Computed properties of Zr2PtPd (Cmmm)

This crystal was derived from Ti2PtPd (Cmmm) by replacing Ti by Zr.

Structure relaxed by r2SCAN in our DFT code. Relaxed separately: PBEsol (our DFT code).

Computing times, on virtual CPUs of a shared AMD EPYC server
Method | k-points | One run
r2SCAN (our DFT code) | 8×8×13 | 53 s on 1 CPU
PBEsol (our DFT code) | 8×8×13 | 38 s on 1 CPU
TM (VASP) | 8×8×13 | not given
r2SCAN+rVV10 (VASP) | 8×8×13 | not given
HSE06 (our DFT code) | 7×7×11 | 59 s on 4 CPUs
HISS (our DFT code) | 7×7×11 | 55 s on 4 CPUs
One run is the wall time to compute the 4-atom cell from scratch, at fixed geometry with those k-points, plus any analysis of its bands, orbitals and charges, which differs between methods.

The cell's proportions changed by 30% as it relaxed. A machine-learned potential finds that this structure, once disturbed, distorts and gains at least 33 meV per atom. The plasma energy is the unscreened one, from the bands' slopes on the Fermi surface, which was sampled on a fine grid of its own, and not on the k-mesh. It is not the plasmon's energy, which is shifted by transitions between bands. Among metals that have been measured, Drude fits to optical data mostly come within 10% of such values for simple and noble metals. They are up to about 40% lower for transition metals and their compounds, and lower still for strongly correlated ones. The mean over directions is a root mean square. Spin-orbit coupling can matter with Pt: in tests on metals with 5d elements, it lowered the plasma energy by 5% typically and 17% at most. The product ρλ of resistivity and mean free path follows from the Fermi surface alone, which was sampled on a fine grid of its own, and not on the k-mesh. It assumes one mean free path λ for all electrons, and gives neither ρ nor λ by itself. The smaller it is, the less resistivity a thin film's or wire's surfaces add. As a guide to real films it is rough: among metals that have been measured, fits to resistivity against thickness match it for some, and are larger for most, at times tenfold. The mean over directions is a harmonic one. Spin-orbit coupling can matter with Pt: in tests on W and Pt, it raised ρλ by 10 to 25%.

Formation energy (eV/atom): r2SCAN gives −0.809, PBEsol gives −0.780
Volume per atom (Å³): r2SCAN gives 18.45, PBEsol gives 17.96
Drude plasma energy (mean over directions), in eV: r2SCAN gives 6.27, PBEsol gives 6.42
Resistivity times mean free path, ρλ (mean over directions), in 10⁻¹⁶ Ω m²: r2SCAN gives 7.12, PBEsol gives 6.65

It has no band gap in r2SCAN. It has none in HSE06 or HISS either.

At 0 K, the machine-learned potential PET-MAD-S 1.6 finds it unstable, with imaginary vibration in a supercell of 64 atoms (down to 65i cm⁻¹).

The crystal is orthorhombic (Cmmm). Its primitive cell in extended XYZ format, in Å:
4
Lattice="2.9611 -3.5948 0 2.9611 3.5948 0 0 0 3.4658" pbc="T T T"
Zr 1.481 1.797 0
Zr 1.481 -1.797 0
Pd 2.961 0 1.733
Pt 0 0 1.733